Relaxed structures: HfPd4Zn5

Films of HfPd4Zn5 were cut with (110) or (101) faces. Each has the bulk's composition, and bare surfaces. Indices refer to the conventional cell of the ordered crystal (P4/mmm). The in-plane lattice was held at the bulk's, and all atoms relaxed.

HfPd4Zn5 (P4/mmm), relaxed in PBEsol:
{"group": "P4/mmm", "cell": {"a": 3.08, "c": 15.2}, "sites": [["Hf", "1a", 0, 0, 0], ["Pd", "2g", 0, 0, 0.2132], ["Pd", "2g", 0, 0, 0.4045], ["Zn", "1d", 0.5, 0.5, 0.5], ["Zn", "2h", 0.5, 0.5, 0.1201], ["Zn", "2h", 0.5, 0.5, 0.3085]]}

The (110) surface of HfPd4Zn5 (P4/mmm), 8.7 Å film, relaxed in r2SCAN:
40
Lattice="15.3015 0 0 0 4.3788 0 0 0 19.5328" pbc="T T F"
Zn 1.886 0 6.416
Zn 4.709 0 6.415
Zn 7.651 0 6.406
Zn 10.592 0 6.415
Zn 13.415 0 6.416
Hf 0 2.189 6.517
Pd 3.229 2.189 6.585
Pd 6.189 2.189 6.642
Pd 9.112 2.189 6.642
Pd 12.073 2.189 6.585
Hf 0 0 8.611
Pd 6.183 0 8.646
Pd 9.119 0 8.646
Pd 3.255 0 8.673
Pd 12.047 0 8.673
Zn 1.823 2.189 8.694
Zn 4.705 2.189 8.718
Zn 7.651 2.189 8.74
Zn 10.596 2.189 8.718
Zn 13.478 2.189 8.694
Zn 1.823 0 10.839
Zn 4.705 0 10.815
Zn 7.651 0 10.793
Zn 10.596 0 10.815
Zn 13.478 0 10.839
Hf 0 2.189 10.922
Pd 3.255 2.189 10.859
Pd 6.183 2.189 10.887
Pd 9.119 2.189 10.887
Pd 12.047 2.189 10.859
Pd 3.229 0 12.947
Pd 6.189 0 12.891
Pd 9.112 0 12.891
Pd 12.073 0 12.947
Hf 0 0 13.016
Zn 1.886 2.189 13.117
Zn 4.709 2.189 13.118
Zn 7.651 2.189 13.127
Zn 10.592 2.189 13.118
Zn 13.415 2.189 13.117

The (110) surface of HfPd4Zn5 (P4/mmm), 8.7 Å film, relaxed in PBEsol:
40
Lattice="15.1996 0 0 0 4.3552 0 0 0 19.5328" pbc="T T F"
Zn 1.866 0 6.41
Zn 4.68 0 6.417
Zn 7.6 0 6.409
Zn 10.52 0 6.417
Zn 13.334 0 6.41
Hf 0 2.178 6.536
Pd 3.207 2.178 6.614
Pd 11.992 2.178 6.614
Pd 6.147 2.178 6.666
Pd 9.052 2.178 6.666
Hf 0 0 8.607
Pd 6.139 0 8.639
Pd 9.06 0 8.639
Pd 3.223 0 8.662
Pd 11.977 0 8.662
Zn 1.801 2.178 8.712
Zn 4.672 2.178 8.739
Zn 10.528 2.178 8.739
Zn 13.399 2.178 8.712
Zn 7.6 2.178 8.758
Zn 1.801 0 10.821
Zn 4.672 0 10.794
Zn 7.6 0 10.775
Zn 10.528 0 10.794
Zn 13.399 0 10.821
Hf 0 2.178 10.926
Pd 3.223 2.178 10.87
Pd 6.139 2.178 10.893
Pd 9.06 2.178 10.893
Pd 11.977 2.178 10.87
Pd 3.207 0 12.919
Pd 6.147 0 12.867
Pd 9.052 0 12.867
Pd 11.992 0 12.919
Hf 0 0 12.996
Zn 1.866 2.178 13.123
Zn 4.68 2.178 13.116
Zn 7.6 2.178 13.124
Zn 10.52 2.178 13.116
Zn 13.334 2.178 13.123

The (101) surface of HfPd4Zn5 (P4/mmm), 12.1 Å film, relaxed in r2SCAN:
40
Lattice="15.6117 0 0 0 3.0963 0 0 0 24.4963" pbc="T T F"
Pd 9.019 0 6.712
Zn 1.263 1.548 6.681
Pd 12.029 0 7.087
Zn 4.292 1.548 7.263
Hf 14.692 0 7.554
Zn 7.264 1.548 7.701
Pd 2.575 0 8.278
Zn 10.21 1.548 8.305
Pd 5.536 0 8.879
Zn 12.766 1.548 8.966
Zn 0.765 1.548 9.416
Pd 8.38 0 9.575
Zn 3.728 1.548 10.106
Pd 11.129 0 10.253
Hf 14.367 0 10.721
Zn 6.616 1.548 10.739
Pd 1.933 0 11.206
Zn 9.44 1.548 11.462
Pd 4.853 0 11.896
Zn 12.269 1.548 11.974
Zn 0.264 1.548 12.522
Pd 7.681 0 12.6
Zn 3.094 1.548 13.035
Pd 10.601 0 13.29
Hf 13.778 0 13.776
Zn 5.917 1.548 13.757
Pd 1.405 0 14.243
Zn 8.806 1.548 14.391
Pd 4.153 0 14.921
Zn 11.769 1.548 15.08
Zn 15.379 1.548 15.53
Pd 6.998 0 15.617
Pd 9.958 0 16.219
Zn 2.324 1.548 16.191
Zn 5.269 1.548 16.796
Hf 13.453 0 16.942
Zn 8.242 1.548 17.233
Pd 0.505 0 17.409
Pd 3.515 0 17.785
Zn 11.271 1.548 17.816

The (101) surface of HfPd4Zn5 (P4/mmm), 12.1 Å film, relaxed in PBEsol:
40
Lattice="15.5085 0 0 0 3.0796 0 0 0 24.4963" pbc="T T F"
Pd 8.981 0 6.737
Zn 1.256 1.54 6.712
Pd 11.935 0 7.12
Zn 4.273 1.54 7.279
Hf 14.589 0 7.586
Zn 7.218 1.54 7.708
Pd 2.563 0 8.308
Zn 10.144 1.54 8.34
Pd 5.503 0 8.903
Zn 12.686 1.54 8.987
Zn 0.754 1.54 9.429
Pd 8.327 0 9.582
Zn 3.707 1.54 10.116
Pd 11.061 0 10.272
Hf 14.268 0 10.727
Zn 6.578 1.54 10.747
Pd 1.918 0 11.211
Zn 9.374 1.54 11.464
Pd 4.822 0 11.896
Zn 12.195 1.54 11.984
Zn 0.255 1.54 12.513
Pd 7.629 0 12.6
Zn 3.077 1.54 13.033
Pd 10.533 0 13.285
Zn 5.873 1.54 13.749
Hf 13.691 0 13.769
Pd 1.39 0 14.225
Zn 8.744 1.54 14.381
Pd 4.124 0 14.914
Zn 11.697 1.54 15.067
Zn 15.273 1.54 15.509
Pd 6.948 0 15.593
Pd 9.888 0 16.188
Zn 2.307 1.54 16.156
Zn 5.233 1.54 16.789
Hf 13.37 0 16.911
Zn 8.177 1.54 17.217
Pd 0.516 0 17.377
Pd 3.47 0 17.759
Zn 11.195 1.54 17.785
